Relaxed structures: TiPtSi2

The amount of Ta in TiPtSi2 was varied, by putting it in place of one Ti atom in cells of 32 and 16 atoms. In each cell the atoms and the lattice relaxed.

Ta substituting for Ti in TiPtSi2 (Pmn21), 12.5% Ta, relaxed in PBE (VASP):
32
Lattice="0 5.5462 6.3384 0 -5.5214 6.3167 7.1245 5.5338 0.0109" pbc="T T T"
Ti 5.337 4.026 1.163
Pt 1.792 1.331 1.993
Si 0 -0.493 2.716
Si 3.559 5.061 2.725
Si 1.783 3.379 3.628
Si 5.336 3.364 3.615
Ta 0 1.528 4.317
Ti 3.545 1.519 4.314
Pt 0 -1.334 5.176
Pt 3.557 -1.316 5.171
Pt 0 4.249 5.204
Pt 3.568 4.218 5.182
Si 1.795 0.481 5.894
Si 5.337 0.497 5.874
Si 1.788 6.031 5.885
Si 5.33 6.014 5.904
Si 0 -3.359 6.758
Si 0 2.188 6.807
Si 3.562 2.183 6.766
Si 3.563 7.717 6.777
Ti 1.776 -1.506 7.491
Ti 1.788 4.039 7.49
Ti 5.349 4.028 7.502
Pt 1.786 1.347 8.334
Pt 5.333 1.343 8.321
Pt 5.338 6.881 8.345
Si 0 -0.452 9.042
Si 3.565 5.073 9.053
Si 1.789 3.377 9.942
Si 5.341 3.391 9.956
Ti 0 1.536 10.648
Ti 3.58 1.531 10.642

Ta substituting for Ti in TiPtSi2 (Pmn21), 25% Ta, relaxed in PBE (VASP):
16
Lattice="-3.5571 5.5486 0.027 -3.5571 -5.5486 -0.027 3.5571 0.0307 6.3495" pbc="T T T"
Si -3.557 -3.372 0.41
Si -3.557 2.189 0.463
Ti -5.327 -1.515 1.167
Ti -1.787 -1.515 1.167
Pt -1.772 -4.203 1.969
Pt -1.785 1.345 1.996
Si -3.557 -0.461 2.726
Si 0 -0.473 2.721
Si -1.78 -2.164 3.622
Si -1.777 3.385 3.649
Ti -3.557 1.538 4.331
Ta 0 1.536 4.33
Pt 0 -1.316 5.193
Pt 0 4.272 5.229
Si -1.797 0.5 5.911
Si 1.797 0.5 5.911
